Relaxed structures: Mg2Ti4CN

Films of Mg2Ti4CN with (11-20) faces were cut to different thicknesses. Each has the bulk's composition, and bare surfaces. The in-plane lattice was held at the bulk's, and all atoms relaxed.

The (11-20) surface of Mg2Ti4CN (P-3m1), 4.6 Å film, relaxed in r2SCAN:
24
Lattice="14.6998 0 0 0 5.3238 0 0 0 16.0574" pbc="T T F"
Mg 10.935 0.899 6.493
C 0 2.662 6.55
Mg 3.765 4.425 6.493
Ti 6.353 1.018 6.592
N 7.35 2.662 6.588
Ti 8.347 4.306 6.592
Ti 1.161 1.035 6.671
Ti 13.539 4.289 6.671
C 0 0 8.029
N 7.35 0 8.029
Mg 3.791 1.736 8.029
Ti 8.502 1.782 8.029
Ti 13.533 1.794 8.029
Ti 1.167 3.53 8.029
Ti 6.197 3.541 8.029
Mg 10.909 3.587 8.029
Ti 1.161 1.035 9.386
Ti 13.539 4.289 9.386
Ti 6.353 1.018 9.465
C 0 2.662 9.508
N 7.35 2.662 9.469
Ti 8.347 4.306 9.465
Mg 10.935 0.899 9.565
Mg 3.765 4.425 9.565

The (11-20) surface of Mg2Ti4CN (P-3m1), 4.6 Å film, relaxed in PBEsol:
24
Lattice="14.5875 0 0 0 5.2952 0 0 0 16.0574" pbc="T T F"
Mg 10.855 0.927 6.472
Mg 3.733 4.368 6.472
Ti 6.297 1.012 6.615
C 0 2.648 6.558
N 7.294 2.648 6.588
Ti 8.29 4.283 6.615
Ti 1.143 1.017 6.673
Ti 13.445 4.279 6.673
C 0 0 8.029
N 7.294 0 8.029
Mg 3.751 1.703 8.029
Ti 8.437 1.77 8.029
Ti 13.425 1.785 8.029
Ti 1.162 3.511 8.029
Ti 6.15 3.526 8.029
Mg 10.836 3.592 8.029
Ti 1.143 1.017 9.385
Ti 6.297 1.012 9.442
Ti 8.29 4.283 9.442
Ti 13.445 4.279 9.385
C 0 2.648 9.5
N 7.294 2.648 9.469
Mg 10.855 0.927 9.585
Mg 3.733 4.368 9.585

The (11-20) surface of Mg2Ti4CN (P-3m1), 6.1 Å film, relaxed in r2SCAN:
32
Lattice="14.6998 0 0 0 5.3238 0 0 0 17.5861" pbc="T T F"
C 0 2.662 6.547
Mg 10.918 0.846 6.555
Ti 6.341 1.038 6.56
Ti 1.134 1.065 6.584
N 7.35 2.662 6.637
Ti 8.359 4.286 6.56
Ti 13.566 4.259 6.584
Mg 3.782 4.478 6.555
C 0 0 7.906
Mg 3.725 1.786 7.946
Mg 10.975 3.537 7.946
N 7.35 0 7.963
Ti 8.459 1.771 8.101
Ti 13.558 1.802 8.1
Ti 1.142 3.522 8.1
Ti 6.24 3.553 8.101
Ti 1.142 0.86 9.486
Ti 6.24 0.891 9.485
Ti 8.459 4.433 9.485
Ti 13.558 4.464 9.486
Mg 10.975 0.876 9.64
N 7.35 2.662 9.623
Mg 3.725 4.448 9.64
C 0 2.662 9.68
N 7.35 0 10.949
C 0 0 11.039
Ti 8.359 1.624 11.026
Ti 13.566 1.597 11.002
Mg 3.782 1.816 11.031
Mg 10.918 3.508 11.031
Ti 1.134 3.727 11.002
Ti 6.341 3.7 11.026

The (11-20) surface of Mg2Ti4CN (P-3m1), 6.1 Å film, relaxed in PBEsol:
32
Lattice="14.5875 0 0 0 5.2952 0 0 0 17.5861" pbc="T T F"
Mg 10.834 0.869 6.531
Mg 3.753 4.426 6.531
Ti 1.112 1.038 6.594
Ti 6.298 1.025 6.576
C 0 2.648 6.56
N 7.294 2.648 6.64
Ti 8.29 4.27 6.576
Ti 13.475 4.257 6.594
C 0 0 7.931
Mg 3.696 1.759 7.947
Mg 10.892 3.536 7.947
N 7.294 0 7.979
Ti 8.39 1.757 8.104
Ti 13.455 1.79 8.098
Ti 1.132 3.505 8.098
Ti 6.198 3.539 8.104
Ti 1.132 0.857 9.488
Ti 6.198 0.891 9.482
Ti 8.39 4.404 9.482
Ti 13.455 4.438 9.488
Mg 10.892 0.889 9.639
N 7.294 2.648 9.607
Mg 3.696 4.406 9.639
C 0 2.648 9.655
N 7.294 0 10.946
C 0 0 11.026
Ti 8.29 1.623 11.01
Ti 13.475 1.609 10.992
Ti 1.112 3.686 10.992
Ti 6.298 3.673 11.01
Mg 3.753 1.779 11.055
Mg 10.834 3.516 11.055

The (11-20) surface of Mg2Ti4CN (P-3m1), 7.6 Å film, relaxed in r2SCAN:
40
Lattice="14.6998 0 0 0 5.3238 0 0 0 19.1147" pbc="T T F"
Mg 10.916 0.853 6.472
Mg 3.784 4.471 6.472
Ti 1.126 1.044 6.564
Ti 6.34 1.033 6.57
C 0 2.662 6.552
N 7.35 2.662 6.627
Ti 8.36 4.291 6.57
Ti 13.574 4.28 6.564
C 0 0 7.924
N 7.35 0 7.997
Mg 3.726 1.765 7.976
Mg 10.974 3.559 7.976
Ti 8.481 1.768 8.07
Ti 13.549 1.788 8.058
Ti 1.151 3.536 8.058
Ti 6.219 3.556 8.07
Ti 1.118 0.872 9.557
Ti 6.277 0.873 9.557
Mg 11.001 0.884 9.557
C 0 2.662 9.557
N 7.35 2.662 9.557
Mg 3.699 4.44 9.557
Ti 8.422 4.451 9.557
Ti 13.582 4.452 9.557
Ti 8.481 1.768 11.045
Ti 6.219 3.556 11.045
N 7.35 0 11.117
Mg 3.726 1.765 11.139
Ti 13.549 1.788 11.057
Ti 1.151 3.536 11.057
Mg 10.974 3.559 11.139
C 0 0 11.19
Ti 6.34 1.033 12.544
N 7.35 2.662 12.488
Ti 8.36 4.291 12.544
Mg 10.916 0.853 12.643
Ti 1.126 1.044 12.55
C 0 2.662 12.562
Ti 13.574 4.28 12.55
Mg 3.784 4.471 12.643

The (11-20) surface of Mg2Ti4CN (P-3m1), 7.6 Å film, relaxed in PBEsol:
40
Lattice="14.5875 0 0 0 5.2952 0 0 0 19.1147" pbc="T T F"
Mg 10.832 0.874 6.456
Mg 3.755 4.421 6.456
Ti 1.107 1.019 6.588
Ti 6.294 1.022 6.593
C 0 2.648 6.566
N 7.294 2.648 6.63
Ti 8.294 4.273 6.593
Ti 13.481 4.276 6.588
C 0 0 7.961
N 7.294 0 8.01
Mg 3.699 1.746 7.981
Mg 10.888 3.549 7.981
Ti 8.41 1.752 8.077
Ti 13.445 1.779 8.06
Ti 1.142 3.516 8.06
Ti 6.178 3.543 8.077
Ti 1.11 0.868 9.557
Ti 6.235 0.867 9.557
Mg 10.919 0.88 9.557
C 0 2.648 9.557
N 7.294 2.648 9.557
Mg 3.669 4.416 9.557
Ti 8.353 4.428 9.557
Ti 13.478 4.427 9.557
Ti 8.41 1.752 11.037
Ti 6.178 3.543 11.037
N 7.294 0 11.104
Mg 3.699 1.746 11.134
Ti 13.445 1.779 11.055
Ti 1.142 3.516 11.055
Mg 10.888 3.549 11.134
C 0 0 11.154
Ti 1.107 1.019 12.526
Ti 6.294 1.022 12.522
C 0 2.648 12.548
N 7.294 2.648 12.485
Ti 8.294 4.273 12.522
Ti 13.481 4.276 12.526
Mg 10.832 0.874 12.658
Mg 3.755 4.421 12.658
